Relaxed structures: K2ScTlI6

In K2ScTlI6, one K atom in 8 (site 1 of 2) was replaced by Sr or Ba. All runs used one cell of 40 atoms, in which the atoms and the lattice relaxed.

K2ScTlI6 (R3), relaxed in r2SCAN+D3(BJ)-ATM:
{"group": "R3", "cell": {"a": 8.498, "c": 21.102}, "sites": [["I", "9b", 0.0292, 0.7398, 0.3856], ["I", "9b", 0.077, 0.3655, 0.8934], ["K", "3a", 0, 0, 0.5153], ["K", "3a", 0, 0, 0], ["Sc", "3a", 0, 0, 0.3039], ["Tl", "3a", 0, 0, 0.7965]]}

Sr substituting for K (site 1 of 2) in K2ScTlI6 (R3), 1 in 8, spin-polarized, relaxed in r2SCAN:
{"group": "R3", "cell": {"a": 16.855, "c": 22.053}, "sites": [["I", "9b", 0.0125, 0.3632, 0.2331], ["I", "9b", 0.0182, 0.8107, 0.5634], ["I", "9b", 0.0266, 0.8741, 0.2319], ["I", "9b", 0.0371, 0.6793, 0.7154], ["I", "9b", 0.041, 0.2006, 0.7212], ["I", "9b", 0.1471, 0.0167, 0.3855], ["I", "9b", 0.1669, 0.4837, 0.7172], ["I", "9b", 0.1715, 0.1409, 0.8935], ["K", "3a", 0, 0, 0.51], ["K", "9b", 0.166, 0.8243, 0.8419], ["K", "9b", 0.1664, 0.8316, 0.3324], ["Sc", "3a", 0, 0, 0.3074], ["Sc", "9b", 0.1695, 0.8286, 0.638], ["Sr", "3a", 0, 0, 0.9842], ["Tl", "3a", 0, 0, 0.7835], ["Tl", "9b", 0.1644, 0.3342, 0.1351]]}

Sr substituting for K (site 1 of 2) in K2ScTlI6 (R3), 1 in 8, spin-polarized, relaxed in PBEsol:
{"group": "R3", "cell": {"a": 16.643, "c": 21.511}, "sites": [["I", "9b", 0.0149, 0.3652, 0.2318], ["I", "9b", 0.0186, 0.8085, 0.5619], ["I", "9b", 0.0298, 0.876, 0.2295], ["I", "9b", 0.0389, 0.679, 0.7159], ["I", "9b", 0.0424, 0.2, 0.7214], ["I", "9b", 0.1484, 0.0189, 0.3853], ["I", "9b", 0.164, 0.482, 0.7171], ["I", "9b", 0.1706, 0.1387, 0.893], ["K", "3a", 0, 0, 0.5105], ["K", "9b", 0.1655, 0.8314, 0.3339], ["K", "9b", 0.1665, 0.824, 0.8443], ["Sc", "3a", 0, 0, 0.3064], ["Sc", "9b", 0.1698, 0.8287, 0.6379], ["Sr", "3a", 0, 0, 0.9863], ["Tl", "3a", 0, 0, 0.7852], ["Tl", "9b", 0.1647, 0.3349, 0.1357]]}

Sr substituting for K (site 1 of 2) in K2ScTlI6 (R3), 1 in 8, spin-polarized, relaxed in HSE06:
{"group": "R3", "cell": {"a": 16.898, "c": 22.311}, "sites": [["I", "9b", 0.0131, 0.3644, 0.2337], ["I", "9b", 0.0189, 0.8106, 0.5647], ["I", "9b", 0.0256, 0.8739, 0.2329], ["I", "9b", 0.0382, 0.6813, 0.7153], ["I", "9b", 0.0417, 0.2013, 0.7201], ["I", "9b", 0.146, 0.0168, 0.3846], ["I", "9b", 0.1666, 0.4825, 0.716], ["I", "9b", 0.1712, 0.1404, 0.8959], ["K", "3a", 0, 0, 0.5095], ["K", "9b", 0.1663, 0.8256, 0.8417], ["K", "9b", 0.1663, 0.8319, 0.3322], ["Sc", "3a", 0, 0, 0.3071], ["Sc", "9b", 0.1698, 0.8288, 0.638], ["Sr", "3a", 0, 0, 0.9851], ["Tl", "3a", 0, 0, 0.7826], ["Tl", "9b", 0.1653, 0.3341, 0.1339]]}

Ba substituting for K (site 1 of 2) in K2ScTlI6 (R3), 1 in 8, spin-polarized, relaxed in r2SCAN:
{"group": "R3", "cell": {"a": 16.979, "c": 21.901}, "sites": [["Ba", "3a", 0, 0, 0.9955], ["I", "9b", 0.0143, 0.3146, 0.5643], ["I", "9b", 0.018, 0.8139, 0.5637], ["I", "9b", 0.0241, 0.8728, 0.2277], ["I", "9b", 0.036, 0.1933, 0.7208], ["I", "9b", 0.04, 0.6857, 0.7173], ["I", "9b", 0.1464, 0.017, 0.3821], ["I", "9b", 0.1522, 0.47, 0.7188], ["I", "9b", 0.1767, 0.1404, 0.8955], ["K", "3a", 0, 0, 0.5076], ["K", "9b", 0.0003, 0.5028, 0.9983], ["K", "9b", 0.1659, 0.8303, 0.8441], ["Sc", "3a", 0, 0, 0.3034], ["Sc", "9b", 0.1654, 0.3344, 0.6384], ["Tl", "3a", 0, 0, 0.7886], ["Tl", "9b", 0.1683, 0.8296, 0.1344]]}

Ba substituting for K (site 1 of 2) in K2ScTlI6 (R3), 1 in 8, spin-polarized, relaxed in PBEsol:
{"group": "R3", "cell": {"a": 16.767, "c": 21.313}, "sites": [["Ba", "3a", 0, 0, 0.9996], ["I", "9b", 0.0142, 0.3131, 0.5628], ["I", "9b", 0.0192, 0.8115, 0.5615], ["I", "9b", 0.0266, 0.8744, 0.2248], ["I", "9b", 0.0373, 0.1931, 0.7209], ["I", "9b", 0.0414, 0.6855, 0.7178], ["I", "9b", 0.1475, 0.0186, 0.3821], ["I", "9b", 0.1499, 0.4686, 0.719], ["I", "9b", 0.1742, 0.1371, 0.8957], ["K", "3a", 0, 0, 0.5086], ["K", "9b", 0.001, 0.5036, 0.9994], ["K", "9b", 0.1655, 0.8298, 0.8467], ["Sc", "3a", 0, 0, 0.3024], ["Sc", "9b", 0.1657, 0.3352, 0.6382], ["Tl", "3a", 0, 0, 0.79], ["Tl", "9b", 0.1686, 0.8297, 0.1346]]}

Ba substituting for K (site 1 of 2) in K2ScTlI6 (R3), 1 in 8, spin-polarized, relaxed in r2SCAN+D3(BJ)-ATM:
{"group": "R3", "cell": {"a": 16.919, "c": 21.462}, "sites": [["Ba", "3a", 0, 0, 0.9955], ["I", "9b", 0.014, 0.3147, 0.5628], ["I", "9b", 0.0185, 0.815, 0.5626], ["I", "9b", 0.0237, 0.8725, 0.2262], ["I", "9b", 0.0348, 0.194, 0.7219], ["I", "9b", 0.0394, 0.6861, 0.718], ["I", "9b", 0.1463, 0.0154, 0.3832], ["I", "9b", 0.1525, 0.4705, 0.7195], ["I", "9b", 0.1773, 0.1406, 0.8936], ["K", "3a", 0, 0, 0.5096], ["K", "9b", 0.0003, 0.5032, 0.9986], ["K", "9b", 0.1657, 0.8301, 0.8465], ["Sc", "3a", 0, 0, 0.3033], ["Sc", "9b", 0.1651, 0.3345, 0.6382], ["Tl", "3a", 0, 0, 0.7874], ["Tl", "9b", 0.1683, 0.8293, 0.134]]}

Ba substituting for K (site 1 of 2) in K2ScTlI6 (R3), 1 in 8, spin-polarized, relaxed in HSE06:
{"group": "R3", "cell": {"a": 17.01, "c": 22.179}, "sites": [["Ba", "3a", 0, 0, 0.9943], ["I", "9b", 0.0153, 0.315, 0.5654], ["I", "9b", 0.0185, 0.8134, 0.5648], ["I", "9b", 0.0235, 0.8729, 0.2296], ["I", "9b", 0.0374, 0.1949, 0.7197], ["I", "9b", 0.0406, 0.6867, 0.7168], ["I", "9b", 0.1452, 0.0167, 0.3819], ["I", "9b", 0.1538, 0.4704, 0.7176], ["I", "9b", 0.1766, 0.1405, 0.897], ["K", "3a", 0, 0, 0.5076], ["K", "9b", 0.0003, 0.5026, 0.9985], ["K", "9b", 0.1663, 0.8306, 0.8432], ["Sc", "3a", 0, 0, 0.3038], ["Sc", "9b", 0.1661, 0.3351, 0.6383], ["Tl", "3a", 0, 0, 0.7864], ["Tl", "9b", 0.168, 0.8297, 0.1335]]}
